Relaxed structures: Zr2ZnAl

Films of Zr2ZnAl with (100) faces were cut to different thicknesses. Each has the bulk's composition, and bare surfaces. Indices refer to the conventional cell of the ordered crystal (I4/mmm). On the tetragonal axes of the simpler crystal in which Al and Zn aren't told apart, (100) is of the type {110}. The in-plane lattice was held at the bulk's, and all atoms relaxed.

Zr2ZnAl (I4/mmm), relaxed in r2SCAN+SOC:
{"group": "I4/mmm", "cell": {"a": 4.335, "c": 8.003}, "sites": [["Al", "2b", 0, 0, 0.5], ["Zn", "2a", 0, 0, 0], ["Zr", "4d", 0, 0.5, 0.25]]}

The (100) surface of Zr2ZnAl (I4/mmm), 4.3 Å film, relaxed in r2SCAN:
8
Lattice="8.014 0 0 0 4.3314 0 0 0 15.1394" pbc="T T F"
Zr 2.057 0 6.434
Zr 5.957 0 6.434
Al 0 2.166 6.605
Zn 4.007 2.166 6.806
Zn 0 0 8.333
Al 4.007 0 8.534
Zr 1.95 2.166 8.705
Zr 6.064 2.166 8.705

The (100) surface of Zr2ZnAl (I4/mmm), 4.3 Å film, relaxed in PBEsol:
8
Lattice="8.0153 0 0 0 4.2696 0 0 0 15.1394" pbc="T T F"
Zr 2.061 0 6.468
Zr 5.954 0 6.468
Al 0 2.135 6.584
Zn 4.008 2.135 6.821
Zn 0 0 8.318
Al 4.008 0 8.555
Zr 1.947 2.135 8.671
Zr 6.069 2.135 8.671

The (100) surface of Zr2ZnAl (I4/mmm), 4.3 Å film, relaxed in r2SCAN+SOC:
8
Lattice="8.004 0 0 0 4.3345 0 0 0 15.1394" pbc="T T F"
Zr 2.053 0 6.434
Zr 5.951 0 6.434
Al 0 2.167 6.603
Zn 4.002 2.167 6.804
Zn 0 0 8.336
Al 4.002 0 8.536
Zr 1.949 2.167 8.706
Zr 6.055 2.167 8.706

The (100) surface of Zr2ZnAl (I4/mmm), 6.4 Å film, relaxed in r2SCAN:
12
Lattice="8.014 0 0 0 4.3314 0 0 0 17.2787" pbc="T T F"
Zr 1.988 0 6.475
Zr 6.026 0 6.475
Al 0 2.166 6.451
Zn 4.007 2.166 6.661
Zn 0 0 8.639
Al 4.007 0 8.639
Zr 1.949 2.166 8.639
Zr 6.065 2.166 8.639
Zn 4.007 2.166 10.618
Zr 1.988 0 10.803
Zr 6.026 0 10.803
Al 0 2.166 10.828

The (100) surface of Zr2ZnAl (I4/mmm), 6.4 Å film, relaxed in PBEsol:
12
Lattice="8.0153 0 0 0 4.2696 0 0 0 17.2787" pbc="T T F"
Zr 2.004 0 6.522
Zr 6.011 0 6.522
Al 0 2.135 6.486
Zn 4.008 2.135 6.674
Zn 0 0 8.639
Al 4.008 0 8.639
Zr 1.954 2.135 8.639
Zr 6.062 2.135 8.639
Zn 4.008 2.135 10.605
Zr 2.004 0 10.757
Zr 6.011 0 10.757
Al 0 2.135 10.793

The (100) surface of Zr2ZnAl (I4/mmm), 6.4 Å film, relaxed in r2SCAN+SOC:
12
Lattice="8.004 0 0 0 4.3345 0 0 0 17.2787" pbc="T T F"
Al 0 2.167 6.447
Zr 1.985 0 6.476
Zr 6.019 0 6.476
Zn 4.002 2.167 6.659
Zn 0 0 8.639
Al 4.002 0 8.639
Zr 1.946 2.167 8.639
Zr 6.058 2.167 8.639
Zn 4.002 2.167 10.62
Zr 1.985 0 10.802
Zr 6.019 0 10.802
Al 0 2.167 10.832

The (100) surface of Zr2ZnAl (I4/mmm), 8.6 Å film, relaxed in r2SCAN:
16
Lattice="8.014 0 0 0 4.3314 0 0 0 19.4181" pbc="T T F"
Zr 1.978 0 6.458
Zr 6.036 0 6.458
Al 0 2.166 6.476
Zn 4.007 2.166 6.639
Al 4.007 0 8.537
Zn 0 0 8.554
Zr 1.987 2.166 8.663
Zr 6.027 2.166 8.663
Zr 2.02 0 10.755
Zr 5.994 0 10.755
Al 0 2.166 10.881
Zn 4.007 2.166 10.864
Zn 0 0 12.78
Al 4.007 0 12.942
Zr 2.029 2.166 12.96
Zr 5.985 2.166 12.96

The (100) surface of Zr2ZnAl (I4/mmm), 8.6 Å film, relaxed in PBEsol:
16
Lattice="8.0153 0 0 0 4.2696 0 0 0 19.4181" pbc="T T F"
Zr 2 0 6.506
Zr 6.015 0 6.506
Al 0 2.135 6.534
Zn 4.008 2.135 6.668
Zn 0 0 8.564
Al 4.008 0 8.566
Zr 1.994 2.135 8.669
Zr 6.021 2.135 8.669
Zr 2.013 0 10.749
Zr 6.002 0 10.749
Al 0 2.135 10.852
Zn 4.008 2.135 10.855
Zn 0 0 12.75
Al 4.008 0 12.884
Zr 2.007 2.135 12.912
Zr 6.008 2.135 12.912

The (100) surface of Zr2ZnAl (I4/mmm), 8.6 Å film, relaxed in r2SCAN+SOC:
16
Lattice="8.004 0 0 0 4.3345 0 0 0 19.4181" pbc="T T F"
Zr 1.977 0 6.456
Zr 6.027 0 6.456
Al 0 2.167 6.473
Zn 4.002 2.167 6.636
Al 4.002 0 8.537
Zn 0 0 8.554
Zr 1.984 2.167 8.662
Zr 6.02 2.167 8.662
Zr 2.018 0 10.756
Zr 5.986 0 10.756
Al 0 2.167 10.881
Zn 4.002 2.167 10.865
Zn 0 0 12.782
Al 4.002 0 12.945
Zr 2.025 2.167 12.963
Zr 5.979 2.167 12.963

The (100) surface of Zr2ZnAl (I4/mmm), 10.7 Å film, relaxed in r2SCAN:
20
Lattice="8.014 0 0 0 4.3314 0 0 0 21.5575" pbc="T T F"
Zr 2.011 0 6.42
Zr 6.003 0 6.42
Al 0 2.166 6.47
Zn 4.007 2.166 6.601
Zn 0 0 8.53
Al 4.007 0 8.542
Zr 1.99 2.166 8.636
Zr 6.024 2.166 8.636
Zr 1.999 0 10.779
Zr 6.015 0 10.779
Al 0 2.166 10.779
Zn 4.007 2.166 10.779
Zr 1.99 2.166 12.921
Zr 6.024 2.166 12.921
Zn 0 0 13.028
Al 4.007 0 13.016
Zn 4.007 2.166 14.956
Zr 2.011 0 15.138
Zr 6.003 0 15.138
Al 0 2.166 15.087

The (100) surface of Zr2ZnAl (I4/mmm), 10.7 Å film, relaxed in PBEsol:
20
Lattice="8.0153 0 0 0 4.2696 0 0 0 21.5575" pbc="T T F"
Zr 2.023 0 6.502
Zr 5.992 0 6.502
Al 0 2.135 6.535
Zn 4.008 2.135 6.651
Zn 0 0 8.573
Al 4.008 0 8.597
Zr 1.992 2.135 8.663
Zr 6.023 2.135 8.663
Zr 1.995 0 10.779
Zr 6.02 0 10.779
Al 0 2.135 10.779
Zn 4.008 2.135 10.779
Zr 1.992 2.135 12.895
Zr 6.023 2.135 12.895
Zn 0 0 12.984
Al 4.008 0 12.96
Zn 4.008 2.135 14.906
Al 0 2.135 15.023
Zr 2.023 0 15.055
Zr 5.992 0 15.055

The (100) surface of Zr2ZnAl (I4/mmm), 10.7 Å film, relaxed in r2SCAN+SOC:
20
Lattice="8.004 0 0 0 4.3345 0 0 0 21.5575" pbc="T T F"
Zr 2.007 0 6.419
Zr 5.997 0 6.419
Al 0 2.167 6.467
Zn 4.002 2.167 6.599
Zn 0 0 8.532
Al 4.002 0 8.541
Zr 1.987 2.167 8.635
Zr 6.017 2.167 8.635
Zr 1.997 0 10.779
Zr 6.007 0 10.779
Al 0 2.167 10.779
Zn 4.002 2.167 10.779
Zr 1.987 2.167 12.922
Zr 6.017 2.167 12.922
Zn 0 0 13.026
Al 4.002 0 13.016
Zn 4.002 2.167 14.959
Zr 2.007 0 15.138
Zr 5.997 0 15.138
Al 0 2.167 15.09
